Relaxed structures: TiIr3

In TiIr3, one Ti atom in 8 was replaced by Ag or In. All runs used one cell of 32 atoms, in which the atoms and the lattice relaxed.

TiIr3 (Pm-3m), relaxed in mBEEF (VASP):
{"group": "Pm-3m", "cell": {"a": 3.808}, "sites": [["Ir", "3c", 0, 0.5, 0.5], ["Ti", "1a", 0, 0, 0]]}

Ag substituting for Ti in TiIr3 (Pm-3m), 1 in 8, relaxed in r2SCAN (our DFT code):
{"group": "Pm-3m", "cell": {"a": 7.715}, "sites": [["Ag", "1a", 0, 0, 0], ["Ir", "12i", 0, 0.2528, 0.2528], ["Ir", "12j", 0.2508, 0.2508, 0.5], ["Ti", "1b", 0.5, 0.5, 0.5], ["Ti", "3c", 0, 0.5, 0.5], ["Ti", "3d", 0, 0, 0.5]]}

Ag substituting for Ti in TiIr3 (Pm-3m), 1 in 8, relaxed in PBEsol (our DFT code):
{"group": "Pm-3m", "cell": {"a": 7.679}, "sites": [["Ag", "1a", 0, 0, 0], ["Ir", "12i", 0, 0.2526, 0.2526], ["Ir", "12j", 0.2505, 0.2505, 0.5], ["Ti", "1b", 0.5, 0.5, 0.5], ["Ti", "3c", 0, 0.5, 0.5], ["Ti", "3d", 0, 0, 0.5]]}

Ag substituting for Ti in TiIr3 (Pm-3m), 1 in 8, relaxed in mBEEF (VASP):
{"group": "Pm-3m", "cell": {"a": 7.627}, "sites": [["Ag", "1a", 0, 0, 0], ["Ir", "12i", 0, 0.2525, 0.2525], ["Ir", "12j", 0.2505, 0.2505, 0.5], ["Ti", "1b", 0.5, 0.5, 0.5], ["Ti", "3c", 0, 0.5, 0.5], ["Ti", "3d", 0, 0, 0.5]]}

Ag substituting for Ti in TiIr3 (Pm-3m), 1 in 8, relaxed in HSE06 (our DFT code):
{"group": "Pm-3m", "cell": {"a": 7.683}, "sites": [["Ag", "1a", 0, 0, 0], ["Ir", "12i", 0, 0.253, 0.253], ["Ir", "12j", 0.251, 0.251, 0.5], ["Ti", "1b", 0.5, 0.5, 0.5], ["Ti", "3c", 0, 0.5, 0.5], ["Ti", "3d", 0, 0, 0.5]]}

In substituting for Ti in TiIr3 (Pm-3m), 1 in 8, relaxed in r2SCAN (our DFT code):
{"group": "Pm-3m", "cell": {"a": 7.728}, "sites": [["In", "1a", 0, 0, 0], ["Ir", "12i", 0, 0.2545, 0.2545], ["Ir", "12j", 0.2507, 0.2507, 0.5], ["Ti", "1b", 0.5, 0.5, 0.5], ["Ti", "3c", 0, 0.5, 0.5], ["Ti", "3d", 0, 0, 0.5]]}

In substituting for Ti in TiIr3 (Pm-3m), 1 in 8, relaxed in PBEsol (our DFT code):
{"group": "Pm-3m", "cell": {"a": 7.692}, "sites": [["In", "1a", 0, 0, 0], ["Ir", "12i", 0, 0.2545, 0.2545], ["Ir", "12j", 0.2506, 0.2506, 0.5], ["Ti", "1b", 0.5, 0.5, 0.5], ["Ti", "3c", 0, 0.5, 0.5], ["Ti", "3d", 0, 0, 0.5]]}

In substituting for Ti in TiIr3 (Pm-3m), 1 in 8, relaxed in mBEEF (VASP):
{"group": "Pm-3m", "cell": {"a": 7.641}, "sites": [["In", "1a", 0, 0, 0], ["Ir", "12i", 0, 0.2545, 0.2545], ["Ir", "12j", 0.2505, 0.2505, 0.5], ["Ti", "1b", 0.5, 0.5, 0.5], ["Ti", "3c", 0, 0.5, 0.5], ["Ti", "3d", 0, 0, 0.5]]}

In substituting for Ti in TiIr3 (Pm-3m), 1 in 8, relaxed in HSE06 (our DFT code):
{"group": "Pm-3m", "cell": {"a": 7.696}, "sites": [["In", "1a", 0, 0, 0], ["Ir", "12i", 0, 0.2545, 0.2545], ["Ir", "12j", 0.2508, 0.2508, 0.5], ["Ti", "1b", 0.5, 0.5, 0.5], ["Ti", "3c", 0, 0.5, 0.5], ["Ti", "3d", 0, 0, 0.5]]}
